Trigonal Mg3ZnV2O8 from first principles

This crystal was built from Mg2VO4 (I41/amd) by replacing 25% of the Mg by Zn in an ordered pattern.

The geometry is from r2SCAN (VASP, 520 eV cutoff) under symmetry constraints. Values from PBEsol (VASP) and the machine-learned potential MACE-MPA-0 follow a separate relaxation.

Computing times, on virtual CPUs of a shared Intel Xeon server
Method | k-points | One run
r2SCAN (VASP) | 8×8×8 | not given
PBEsol (VASP) | 8×8×8 | not given
HSE06 (VASP) | 4×4×4 | not given
MACE-MPA-0 | n/a | under 1 s on 1 CPU
PBEsol+DMFT (w2dynamics) | 6×6×6 | 17 min on 8 CPUs
One run is the wall time to compute the 14-atom cell from scratch, at fixed geometry with those k-points, plus any analysis of its bands, orbitals and charges, which differs between methods. DMFT's k-points and times are for primitive cells, which can have fewer atoms, and one run covers its bands and all the iterations of its loop.

Bulk Mg3ZnV2O8 was computed with parallel spins. At its relaxed geometry under PBEsol, one antiparallel start ends about 35 meV per magnetic atom higher, and no other order was tried. A review of the runs doubts the band gap from HSE06 (VASP), as the run may have ended in a false, metastable or unconverged electronic or spin state.

Property | Method and value
Formation energy (eV/atom) | r2SCAN gives −2.651, PBEsol gives −2.429
Spin moment per atom (μB) | r2SCAN gives 0.14, PBEsol gives 0.14
Volume per atom (Å³) | r2SCAN gives 10.36, PBEsol gives 10.37, MACE-MPA-0 gives 10.90
Bulk modulus (GPa) | MACE-MPA-0 gives 155

It has no band gap in r2SCAN. Dynamical mean-field theory (PBEsol+DMFT in w2dynamics; U = 5.8 eV and J = 0.64 eV on V d; a static U of 8 eV on O p) describes the paramagnet at 600 K. Such results depend on U and J, and a gap is typically 0.6 eV off. The paramagnet is an insulator, whose states are 78% V d just below the gap and 81% just above. It has a gap of about 0.5 eV and unscreened d moments of up to 1.0 μB.

At 0 K, MACE-MPA-0 finds no imaginary vibration at the zone centre. Its r2SCAN energy of mixing from Mg2VO4 and Zn2VO4 in the Fd-3m structure is −4 meV/atom.

The crystal is trigonal, R-3m (No. 166, hexagonal axes), with a = 5.919 Å, c = 14.346 Å. Its sites are O 18h (0.1666, 0.3332, 0.0844), 6c (0, 0, 0.2480); Zn 3a (0, 0, 0); Mg 9d (0, 1/2, 1/2); V 6c (0, 0, 0.3753). Mg has 6 O at 2.07 to 2.08 Å; V has 4 O at 1.81 to 1.83 Å; Zn has 6 O at 2.09 Å.